Relaxed structures: In3Sn3Se8

In In3Sn3Se8, one Se atom in 16 (next to 1 In and 3 Sn) was replaced by Cl or Te. All runs used one cell of 28 atoms, in which the atoms and the lattice relaxed.

In3Sn3Se8 (R-3m), relaxed in HSE06:
{"group": "R-3m", "cell": {"a": 8.121, "c": 21.158}, "sites": [["In", "3a", 0, 0, 0], ["In", "6c", 0, 0, 0.3689], ["Se", "6c", 0, 0, 0.2466], ["Se", "18h", 0.0179, 0.509, 0.7463], ["Sn", "9d", 0, 0.5, 0.5]]}

Cl substituting for Se (next to 1 In and 3 Sn) in In3Sn3Se8 (R-3m), 1 in 16, relaxed in r2SCAN:
28
Lattice="4.0318 6.9833 0 4.0318 -6.9833 0 -4.0318 2.3278 -14.3254" pbc="T T T"
In 0 0 -13.85
Se 0 -2.389 -12.796
Se -2.069 1.194 -12.796
Se 2.069 1.194 -12.796
Se 0 4.656 -12.126
Sn 1.883 -3.568 -10.804
Sn 4.032 0.153 -10.804
Sn 2.148 3.415 -10.804
Se 2.147 -1.24 -9.01
Se 0 2.48 -9.01
Se 1.884 5.743 -9.01
Cl 4.032 2.328 -8.303
In 0 0 -8.088
In 0 4.656 -7.296
In 4.032 2.328 -5.882
Se 0 0 -5.539
Se 2.206 -3.382 -5.339
Se 4.032 -0.219 -5.339
Se 1.826 3.601 -5.339
Sn 1.926 -1.112 -3.575
Sn 0 2.224 -3.575
Sn 2.106 5.871 -3.575
Se 4.032 -2.328 -2.14
Se 1.992 1.15 -1.67
Se 6.071 1.15 -1.67
Se 4.032 4.683 -1.67
In 4.032 2.328 -0.493
In 0 0 -0.092

Cl substituting for Se (next to 1 In and 3 Sn) in In3Sn3Se8 (R-3m), 1 in 16, relaxed in PBEsol:
28
Lattice="3.9918 6.9139 0 3.9918 -6.9139 0 -3.9918 2.3046 -14.2459" pbc="T T T"
In 0 0 -13.799
Se 0 -2.373 -12.724
Se -2.055 1.186 -12.724
Se 2.055 1.186 -12.724
Se 0 4.609 -12.008
Sn 1.824 -3.556 -10.734
Sn 3.992 0.198 -10.734
Sn 2.168 3.358 -10.734
Se 2.134 -1.232 -8.994
Se 0 2.464 -8.994
Se 1.858 5.682 -8.994
Cl 3.992 2.305 -8.28
In 0 0 -8.064
In 0 4.609 -7.259
In 3.992 2.305 -5.847
Se 0 0 -5.518
Se 2.2 -3.339 -5.299
Se 3.992 -0.236 -5.299
Se 1.791 3.575 -5.299
Sn 1.88 -1.086 -3.546
Sn 0 2.171 -3.546
Sn 2.111 5.828 -3.546
Se 3.992 -2.305 -2.154
Se 1.982 1.144 -1.659
Se 6.002 1.144 -1.659
Se 3.992 4.626 -1.659
In 3.992 2.305 -0.416
In 0 0 -0.111

Cl substituting for Se (next to 1 In and 3 Sn) in In3Sn3Se8 (R-3m), 1 in 16, relaxed in HSE06:
28
Lattice="4.0231 6.9682 0 4.0231 -6.9682 0 -4.0231 2.3227 -14.3392" pbc="T T T"
In 0 0 -13.881
Se 0 -2.382 -12.815
Se -2.063 1.191 -12.815
Se 2.063 1.191 -12.815
Se 0 4.645 -12.138
Sn 1.877 -3.562 -10.82
Sn 4.023 0.156 -10.82
Sn 2.146 3.406 -10.82
Se 2.152 -1.242 -9.02
Se 0 2.485 -9.02
Se 1.871 5.726 -9.02
Cl 4.023 2.323 -8.315
In 0 0 -8.106
In 0 4.645 -7.299
In 4.023 2.323 -5.902
Se 0 0 -5.569
Se 2.204 -3.373 -5.334
Se 4.023 -0.222 -5.334
Se 1.819 3.595 -5.334
Sn 1.911 -1.103 -3.575
Sn 0 2.207 -3.575
Sn 2.112 5.865 -3.575
Se 4.023 -2.323 -2.157
Se 1.99 1.149 -1.651
Se 6.056 1.149 -1.651
Se 4.023 4.671 -1.651
In 4.023 2.323 -0.481
In 0 0 -0.088

Te substituting for Se (next to 1 In and 3 Sn) in In3Sn3Se8 (R-3m), 1 in 16, relaxed in r2SCAN:
28
Lattice="4.0779 7.0631 0 4.0779 -7.0631 0 -4.0779 2.3544 -14.1951" pbc="T T T"
In 4.078 2.354 -14.189
In 0 0 -13.529
Se 0 -2.457 -12.513
Se -2.128 1.229 -12.513
Se 2.128 1.229 -12.513
Se 0 4.709 -12.315
Sn -2.025 3.54 -10.697
Sn 2.025 3.54 -10.697
Sn 0 7.047 -10.697
Se 2.168 -1.252 -8.872
Se 0 2.503 -8.872
Se 1.91 5.811 -8.872
Te 4.078 2.354 -8.804
In 0 0 -7.948
In 0 4.709 -7.147
In 4.078 2.354 -6.034
Se 0 0 -5.371
Se 2.197 -3.44 -5.326
Se 4.078 -0.183 -5.326
Se 1.881 3.623 -5.326
Sn 1.999 -1.154 -3.54
Sn 0 2.308 -3.54
Sn 2.079 5.909 -3.54
Se 4.078 -2.354 -1.949
Se 1.948 1.125 -1.656
Se 6.208 1.125 -1.656
Se 4.078 4.813 -1.656
In 4.078 2.354 -0.732

Te substituting for Se (next to 1 In and 3 Sn) in In3Sn3Se8 (R-3m), 1 in 16, relaxed in PBEsol:
28
Lattice="4.0487 7.0126 0 4.0487 -7.0126 0 -4.0487 2.3375 -14.1199" pbc="T T T"
In 4.049 2.338 -14.109
In 0 0 -13.438
Se 0 -2.454 -12.431
Se -2.125 1.227 -12.431
Se 2.125 1.227 -12.431
Se 0 4.675 -12.265
Sn -2.007 3.516 -10.64
Sn 2.007 3.516 -10.64
Sn 0 6.993 -10.64
Se 2.152 -1.243 -8.832
Te 4.049 2.338 -8.774
Se 0 2.485 -8.832
Se 1.896 5.77 -8.832
In 0 0 -7.887
In 0 4.675 -7.121
In 4.049 2.338 -6.001
Se 2.191 -3.41 -5.297
Se 4.049 -0.192 -5.297
Se 0 0 -5.296
Se 1.858 3.602 -5.297
Sn 1.988 -1.148 -3.518
Sn 0 2.296 -3.518
Sn 2.061 5.865 -3.518
Se 4.049 -2.338 -1.929
Se 1.92 1.109 -1.671
Se 6.177 1.109 -1.671
Se 4.049 4.795 -1.671
In 4.049 2.338 -0.751

Te substituting for Se (next to 1 In and 3 Sn) in In3Sn3Se8 (R-3m), 1 in 16, relaxed in HSE06:
28
Lattice="4.0643 7.0395 0 4.0643 -7.0395 0 -4.0643 2.3465 -14.2448" pbc="T T T"
In 4.064 2.347 -14.23
In 0 0 -13.537
Se 0 -2.464 -12.539
Se -2.134 1.232 -12.539
Se 2.134 1.232 -12.539
Se 0 4.693 -12.416
Sn -1.996 3.541 -10.736
Sn 1.996 3.541 -10.736
Sn 0 6.997 -10.736
Se 2.156 -1.245 -8.877
Te 4.064 2.347 -8.895
Se 0 2.489 -8.877
Se 1.909 5.795 -8.877
In 0 0 -7.932
In 0 4.693 -7.172
In 4.064 2.347 -6.122
Se 2.181 -3.434 -5.383
Se 4.064 -0.172 -5.383
Se 0 0 -5.355
Se 1.883 3.606 -5.383
Sn 2.006 -1.158 -3.551
Sn 0 2.316 -3.551
Sn 2.058 5.881 -3.551
Se 4.064 -2.347 -1.891
Se 1.926 1.112 -1.655
Se 6.203 1.112 -1.655
Se 4.064 4.816 -1.655
In 4.064 2.347 -0.777
